Crystal record: Co3Zn2 (P3m1)

The starting structure is that of Co (P6_3/mmc), with 2/5 of the Co replaced by Zn in one ordered arrangement.

How was it computed?
The geometry is from PBEsol (VASP, 450 eV cutoff) under symmetry constraints. Values from the machine-learned potential PET-OMat-S follow a separate relaxation.

Computing times, on virtual CPUs of a shared server
Method | k-points | One run
PBEsol (VASP) | 14×14×2 | 3.7 min on 12 CPUs
PET-OMat-S | n/a | under 1 s on 1 CPU
One run is the wall time to compute the 10-atom cell from scratch, at fixed geometry with those k-points, plus any analysis of its bands, orbitals and charges, which differs between methods.

The density of states is a broadened average over interpolated bands, and can be 20% or more from the value at the Fermi level itself. The spins were started parallel, and another order may lie lower.

What does the calculation predict?
Property | Method and value
Formation energy (eV/atom) | PBEsol gives 0.024, PET-OMat-S gives 0.029
Bulk modulus (GPa) | PET-OMat-S gives 135
Density of states within 0.4 eV of E_F (states/eV per atom) | PBEsol gives 0.86

r2SCAN in the program GPAW has no result, as it didn't converge within the allowed steps.

What is known of its stability?
At 0 K, PET-OMat-S finds no imaginary vibration at the zone centre. In PBEsol it is unstable against its elements.

Where are the atoms?
The crystal is trigonal (P3m1). Its primitive cell in POSCAR format:
Co3Zn2
1.0
2.5368 0 0
-1.2684 2.1969 0
0 0 20.4705
Co Zn
6 4
Direct
0.3333 0.6667 0.0516
0.6667 0.3333 0.1444
0.6667 0.3333 0.3487
0.3333 0.6667 0.44
0.6667 0.3333 0.7559
0.6667 0.3333 0.9587
0.3333 0.6667 0.2462
0.6667 0.3333 0.5421
0.3333 0.6667 0.6558
0.3333 0.6667 0.8566